ZrWCrC (P-6m2)

ZrWCrC was derived from ZrTaCrC (P-6m2; itself made from Nb2AlC by substitution) by replacing Ta by W.

Structure relaxed by r2SCAN in the program VASP. Relaxed separately: PBEsol (VASP), the machine-learned potential PET-OMat-S and BEEF-vdW (VASP).

Computing times, on virtual CPUs of a shared Intel Xeon server
Method | k-points | One run
r2SCAN (VASP) | 15×15×3 | not given
r2SCAN (GPAW) | 15×15×3 | 1.8 min on 8 CPUs
PBEsol (VASP) | 15×15×3 | not given
BEEF-vdW (VASP) | 15×15×3 | not given
TPSS (VASP) | 15×15×3 | not given
RPA@PBEsol (VASP) | n/a | not given
PET-OMat-S | n/a | under 1 s on 1 CPU
PBEsol+DMFT (w2dynamics) | 16×16×4 | not given
One run is the wall time to compute the 8-atom cell from scratch, at fixed geometry with those k-points, plus any analysis of its bands, orbitals and charges, which differs between methods. The RPA's time for a cell covers about twenty starts of its program, on the primitive cell and several k-meshes, which count as one run. DMFT's k-points and times are for primitive cells, which can have fewer atoms, and one run covers its bands and all the iterations of its loop.

A machine-learned potential finds that this structure, once disturbed, distorts and gains at least 56 meV per atom. The properties listed below are for a state with no moment on Cr. The formation energy's elemental references include diamond-cubic C. BEEF-vdW is a GGA with nonlocal correlation for dispersion forces, fitted with surface chemistry in mind. The density of states is a broadened average over interpolated bands, and can be 20% or more from the value at the Fermi level itself.

{"space_group": "P-6m2 (No. 187)", "abc_angstrom": [2.955, 2.955, 14.478], "angles": [90, 90, 120], "sites": [["C", "2g", 0, 0, 0.2807], ["Cr", "2i", 0.6667, 0.3333, 0.348], ["Zr", "2h", 0.3333, 0.6667, 0.1774], ["W", "1d", 0.3333, 0.6667, 0.5], ["W", "1e", 0.6667, 0.3333, 0]]}

Property | r2SCAN | PBEsol | PET-OMat-S | BEEF-vdW
Formation energy (eV/atom) | 0.123 | 0.022 | 0.026 | 0.053
Volume per atom (Å³) | 13.68 | 13.37 | 13.75 | 13.84
Density of states at E_F (states/eV per atom) | 0.96 | 1.00 | n/a | 1.05

It has no band gap in r2SCAN, and the states at the Fermi level are mainly Cr d and W d. Dynamical mean-field theory (PBEsol+DMFT in w2dynamics; U = 4.5 eV and J = 0.7 eV on Cr d) describes the paramagnet at 600 K. Such results depend on U and J. The paramagnet is a Fermi liquid. It has a mass enhancement of 1.2 and no large unscreened d moment.

At 0 K, PET-OMat-S finds it unstable, with imaginary vibration at the zone centre (down to 52i cm⁻¹). In r2SCAN it is unstable against its elements. The RPA's numerical error is about 5 meV per atom in a crystal with a clear gap and 15 in one without (40 in a magnetic metal), or at times three times that, so it doesn't resolve smaller differences. Its formation energies count from magnetic elements whose own energies can be 0.1 to 0.2 eV per atom off. In RPA@PBEsol (VASP), at the r2SCAN geometry and so with some strain energy, this crystal's formation energy from the elements is 0.042 eV/atom.